Relaxed structures: FeC2N2S2

Sheets with different numbers of (001) layers were taken from layered FeC2N2S2, stacked as in the bulk. Each sheet stands free in vacuum, and its atoms and in-plane lattice relaxed.

FeC2N2S2 (C2/m), spin-polarized, relaxed in rev-vdW-DF2 (VASP):
{"group": "C2/m", "cell": {"a": 10.484, "b": 3.617, "c": 6.073, "beta": 101.47}, "sites": [["C", "4i", 0.2451, 0, 0.7803], ["Fe", "2a", 0, 0, 0], ["N", "4i", 0.1425, 0, 0.8328], ["S", "4i", 0.1097, 0.5, 0.2807]]}

A sheet of FeC2N2S2 (C2/m), 1 layer, spin-polarized, relaxed in rev-vdW-DF2 (VASP):
7
Lattice="5.5534 0.0105 0 -1.173 3.4031 0 0 0 16.3382" pbc="T T F"
S 4.191 1.445 6.5
C 2.681 0.924 6.855
N 1.601 0.552 7.159
Fe 0 0 8.169
N 2.779 2.862 9.179
C 1.7 2.49 9.483
S 0.189 1.969 9.838

A sheet of FeC2N2S2 (C2/m), 2 layers, spin-polarized, relaxed in rev-vdW-DF2 (VASP):
14
Lattice="5.548 0.0054 0 -1.175 3.4089 0 0 0 22.2797" pbc="T T F"
S 4.192 1.445 6.472
C 2.683 0.925 6.828
N 1.604 0.553 7.134
Fe 0.003 0.001 8.143
N 2.774 2.863 9.142
C 1.696 2.492 9.453
S 0.187 1.971 9.814
S 3.012 1.038 12.466
C 1.503 0.518 12.827
N 0.425 0.146 13.138
Fe 3.195 3.008 14.136
N 1.595 2.457 15.146
C 0.516 2.085 15.452
S 4.554 1.57 15.808
